Relaxed structures: RuRh2Pt6

Films of RuRh2Pt6 were cut with (001) or (100) faces. Each has the bulk's composition, and bare surfaces. Indices refer to the conventional cell of the ordered crystal (C2/m). The in-plane lattice was held at the bulk's, and all atoms relaxed.

RuRh2Pt6 (C2/m), relaxed in PBEsol (GPAW):
{"group": "C2/m", "cell": {"a": 8.666, "b": 3.875, "c": 8.211, "beta": 108.47}, "sites": [["Pt", "4i", 0.0002, 0, 0.3336], ["Pt", "4i", 0.1654, 0.5, 0.2228], ["Pt", "4i", 0.1668, 0.5, 0.8903], ["Rh", "4i", 0.1666, 0.5, 0.5532], ["Ru", "2a", 0, 0, 0]]}

RuRh2Pt6 (C2/m), relaxed in r2SCAN+SOC (our DFT code):
{"group": "C2/m", "cell": {"a": 8.703, "b": 3.892, "c": 8.251, "beta": 108.47}, "sites": [["Pt", "4i", 0.0006, 0, 0.3338], ["Pt", "4i", 0.1656, 0.5, 0.2233], ["Pt", "4i", 0.1667, 0.5, 0.8902], ["Rh", "4i", 0.1664, 0.5, 0.5534], ["Ru", "2a", 0, 0, 0]]}

RuRh2Pt6 (C2/m), relaxed in r2SCAN-L (VASP):
{"group": "C2/m", "cell": {"a": 8.779, "b": 3.925, "c": 8.315, "beta": 108.5}, "sites": [["Pt", "4i", 0.0005, 0, 0.3339], ["Pt", "4i", 0.1656, 0.5, 0.2232], ["Pt", "4i", 0.1668, 0.5, 0.8903], ["Rh", "4i", 0.1665, 0.5, 0.5531], ["Ru", "2a", 0, 0, 0]]}

The (001) surface of RuRh2Pt6 (C2/m), 7.8 Å film, relaxed in r2SCAN (our DFT code):
9
Lattice="3.8924 0 0 -1.9462 4.3539 0 0 0 19.9509" pbc="T T F"
Rh 1.946 0.037 6.675
Pt 0 1.761 7.337
Pt 1.946 3.454 8.192
Pt 1.946 0.89 9.142
Ru 0 2.615 9.975
Pt 1.946 4.34 10.809
Pt 1.946 1.776 11.759
Pt 0 3.469 12.614
Rh 0 0.838 13.276

The (001) surface of RuRh2Pt6 (C2/m), 7.8 Å film, relaxed in PBEsol (GPAW):
9
Lattice="3.8746 0 0 -1.9373 4.3333 0 0 0 19.9509" pbc="T T F"
Rh 1.937 0.026 6.682
Pt 0 1.745 7.355
Pt 1.937 3.435 8.203
Pt 1.937 0.885 9.149
Ru 0 2.602 9.975
Pt 1.937 4.32 10.802
Pt 1.937 1.77 11.748
Pt 0 3.46 12.596
Rh 0 0.845 13.269

The (001) surface of RuRh2Pt6 (C2/m), 7.8 Å film, relaxed in r2SCAN+SOC (our DFT code):
9
Lattice="3.8919 0 0 -1.946 4.3518 0 0 0 19.9509" pbc="T T F"
Rh 1.946 0.031 6.671
Pt 0 1.754 7.344
Pt 1.946 3.452 8.194
Pt 1.946 0.886 9.138
Ru 0 2.614 9.975
Pt 1.946 4.341 10.813
Pt 1.946 1.775 11.757
Pt 0 3.473 12.607
Rh 0 0.844 13.28

The (001) surface of RuRh2Pt6 (C2/m), 7.8 Å film, relaxed in r2SCAN-L (VASP):
9
Lattice="3.9248 0 0 -1.9624 4.3896 0 0 0 19.9509" pbc="T T F"
Rh 1.962 0.033 6.646
Pt 0 1.774 7.308
Pt 1.962 3.481 8.176
Pt 1.962 0.898 9.137
Ru 0 2.636 9.975
Pt 1.962 4.375 10.814
Pt 1.962 1.791 11.775
Pt 0 3.498 12.643
Rh 0 0.85 13.305

The (100) surface of RuRh2Pt6 (C2/m), 8.2 Å film, relaxed in r2SCAN (our DFT code):
18
Lattice="8.247 0 0 0 3.8924 0 0 0 19.8459" pbc="T T F"
Pt 0.059 0 6.58
Pt 2.724 0 6.609
Rh 5.504 0 6.657
Ru 1.379 1.946 7.818
Pt 4.125 1.946 7.801
Pt 6.903 1.946 7.773
Rh 5.538 0 9.227
Pt 2.761 0 9.286
Pt 8.22 0 9.254
Pt 1.379 1.946 10.56
Pt 4.167 1.946 10.592
Rh 6.849 1.946 10.618
Pt 0.015 0 12.045
Ru 2.761 0 12.028
Pt 5.484 0 12.073
Pt 1.416 1.946 13.237
Rh 6.882 1.946 13.189
Pt 4.081 1.946 13.265

The (100) surface of RuRh2Pt6 (C2/m), 8.2 Å film, relaxed in PBEsol (GPAW):
18
Lattice="8.211 0 0 0 3.8746 0 0 0 19.8459" pbc="T T F"
Pt 0.052 0 6.592
Pt 2.714 0 6.617
Rh 5.482 0 6.659
Ru 1.374 1.937 7.833
Pt 4.107 1.937 7.811
Pt 6.871 1.937 7.792
Rh 5.509 0 9.241
Pt 2.747 0 9.282
Pt 8.191 0 9.256
Pt 1.374 1.937 10.564
Pt 4.142 1.937 10.59
Rh 6.823 1.937 10.604
Pt 0.014 0 12.035
Ru 2.748 0 12.013
Pt 5.461 0 12.054
Pt 1.407 1.937 13.229
Rh 6.851 1.937 13.187
Pt 4.069 1.937 13.254

The (100) surface of RuRh2Pt6 (C2/m), 8.2 Å film, relaxed in r2SCAN+SOC (our DFT code):
18
Lattice="8.2512 0 0 0 3.8919 0 0 0 19.8459" pbc="T T F"
Pt 0.047 0 6.578
Pt 2.72 0 6.598
Rh 5.512 0 6.649
Ru 1.378 1.946 7.818
Pt 4.12 1.946 7.789
Pt 6.904 1.946 7.792
Rh 5.537 0 9.22
Pt 2.762 0 9.275
Pt 8.229 0 9.256
Pt 1.38 1.946 10.571
Pt 4.164 1.946 10.589
Rh 6.856 1.946 10.626
Ru 2.764 0 12.028
Pt 0.022 0 12.057
Pt 5.489 0 12.053
Pt 1.422 1.946 13.248
Rh 6.881 1.946 13.197
Pt 4.095 1.946 13.268
